Relaxed structures: InGaSe2

In InGaSe2, one In atom in 8 was replaced by Cd or Tl. All runs used one cell of 32 atoms, in which the atoms and the lattice relaxed.

InGaSe2 (Pmma), relaxed in r2SCAN+D3(BJ):
{"group": "Pmma", "cell": {"a": 16.685, "b": 3.886, "c": 6.766}, "sites": [["Ga", "4i", 0.1756, 0, 0.8587], ["In", "4j", 0.1682, 0.5, 0.3422], ["Se", "4i", 0.093, 0, 0.1617], ["Se", "4j", 0.1074, 0.5, 0.7015]]}

InGaSe2 (Pmma), relaxed in rVV10:
{"group": "Pmma", "cell": {"a": 16.66, "b": 3.975, "c": 6.912}, "sites": [["Ga", "4i", 0.174, 0, 0.8571], ["In", "4j", 0.1666, 0.5, 0.3434], ["Se", "4i", 0.0904, 0, 0.162], ["Se", "4j", 0.1034, 0.5, 0.7014]]}

Cd substituting for In in InGaSe2 (Pmma), 1 in 8, spin-polarized, relaxed in r2SCAN+D3(BJ):
32
Lattice="0 7.8066 0 0.0177 -3.9033 -6.8089 -16.3536 0 0.0419" pbc="T T T"
Ga -5.326 0.001 -5.842
Ga -2.842 0.002 -5.837
Ga -5.326 3.902 -5.842
Ga -2.842 3.902 -5.837
Se -14.83 -0.009 -5.667
Se -9.669 0.009 -5.685
Se -14.83 3.912 -5.667
Se -9.669 3.895 -5.685
Se -6.45 -1.952 -4.78
Se -1.72 -1.952 -4.77
Se -6.452 1.952 -4.775
Se -1.713 1.952 -4.768
In -10.864 1.952 -4.461
In -13.553 -1.952 -4.427
Cd -10.823 -1.952 -4.423
In -13.594 1.952 -4.443
In -5.458 1.952 -2.331
In -2.721 1.952 -2.329
In -5.461 5.855 -2.334
In -2.727 5.855 -2.33
Se -14.614 1.952 -2.005
Se -9.936 1.952 -1.995
Se -14.623 5.855 -2
Se -9.938 5.855 -1.977
Se -6.695 0 -1.101
Se -1.495 -0.002 -1.089
Se -6.695 3.904 -1.101
Se -1.495 3.905 -1.089
Ga -13.495 -0.003 -0.927
Ga -11.012 -0.02 -0.914
Ga -13.495 3.906 -0.927
Ga -11.012 3.924 -0.914

Cd substituting for In in InGaSe2 (Pmma), 1 in 8, spin-polarized, relaxed in rVV10:
32
Lattice="0 7.9826 0 0.0222 -3.9913 -6.9526 -16.3684 0 0.0535" pbc="T T T"
Ga -5.347 0.002 -5.959
Ga -2.815 0.002 -5.951
Ga -5.347 3.989 -5.959
Ga -2.815 3.99 -5.951
Se -14.888 -0.016 -5.77
Se -9.633 0.01 -5.785
Se -14.888 4.007 -5.77
Se -9.633 3.981 -5.785
Se -6.511 -1.996 -4.887
Se -1.658 -1.996 -4.869
Se -6.513 1.996 -4.881
Se -1.65 1.996 -4.868
In -13.545 -1.996 -4.507
Cd -10.793 -1.996 -4.491
In -13.643 1.996 -4.528
In -10.856 1.996 -4.539
In -5.485 1.996 -2.393
In -2.696 1.996 -2.386
In -5.491 5.987 -2.395
In -2.705 5.987 -2.387
Se -14.676 1.996 -2.037
Se -9.901 1.996 -2.023
Se -14.704 5.987 -2.04
Se -9.872 5.987 -1.999
Se -6.739 0.001 -1.131
Se -1.455 -0.003 -1.116
Se -6.739 3.991 -1.131
Se -1.455 3.994 -1.116
Ga -13.54 -0.015 -0.94
Ga -11.004 -0.029 -0.925
Ga -13.54 4.006 -0.94
Ga -11.004 4.02 -0.925

Tl substituting for In in InGaSe2 (Pmma), 1 in 8, relaxed in r2SCAN+D3(BJ):
32
Lattice="0 7.784 0 0.0004 -3.892 -6.7809 -16.6888 0 0.0007" pbc="T T T"
Ga -5.411 -0.002 -5.825
Ga -2.927 0.001 -5.826
Ga -5.411 3.894 -5.825
Ga -2.927 3.891 -5.826
Se -9.878 -0.022 -5.679
Se -15.142 0.054 -5.703
Se -15.142 3.838 -5.703
Se -9.878 3.914 -5.679
Se -6.546 -1.946 -4.76
Se -1.79 -1.946 -4.758
Se -6.545 1.946 -4.761
Se -1.794 1.946 -4.758
Tl -11.366 -1.946 -4.48
In -11.079 1.946 -4.476
In -14.109 -1.946 -4.439
In -13.812 1.946 -4.442
In -5.54 1.946 -2.324
In -2.811 1.946 -2.324
In -5.538 5.838 -2.325
In -2.809 5.838 -2.323
Se -14.869 1.946 -2.019
Se -10.125 1.946 -2.022
Se -14.899 5.838 -1.967
Se -10.129 5.838 -2.038
Se -6.785 -0.001 -1.097
Se -1.555 0.001 -1.101
Se -6.785 3.893 -1.097
Se -1.555 3.891 -1.101
Ga -13.707 0.016 -0.953
Ga -13.707 3.876 -0.953
Ga -11.22 -0.02 -0.948
Ga -11.22 3.911 -0.948

Tl substituting for In in InGaSe2 (Pmma), 1 in 8, relaxed in rVV10:
32
Lattice="0 7.9682 0 0.0024 -3.9841 -6.932 -16.6396 0 0.0058" pbc="T T T"
Ga -5.421 -0.002 -5.947
Ga -2.889 0.001 -5.948
Ga -5.421 3.986 -5.947
Ga -2.889 3.983 -5.948
Se -9.797 -0.023 -5.796
Se -15.143 0.064 -5.823
Se -15.143 3.92 -5.823
Se -9.797 4.007 -5.796
Se -6.595 -1.992 -4.87
Se -1.716 -1.992 -4.865
Se -6.592 1.992 -4.871
Se -1.72 1.992 -4.865
Tl -11.325 -1.992 -4.564
In -11.005 1.992 -4.561
In -14.137 -1.992 -4.52
In -13.789 1.992 -4.519
In -5.554 1.992 -2.388
In -2.775 1.992 -2.387
In -5.55 5.976 -2.39
In -2.77 5.976 -2.385
Se -14.89 1.992 -2.056
Se -10.02 1.992 -2.059
Se -10.033 5.976 -2.078
Se -14.924 5.976 -1.993
Se -6.812 -0.002 -1.129
Se -1.504 0.002 -1.131
Se -6.812 3.986 -1.129
Se -1.504 3.982 -1.131
Ga -13.683 0.021 -0.978
Ga -11.149 -0.022 -0.971
Ga -13.683 3.964 -0.978
Ga -11.149 4.006 -0.971
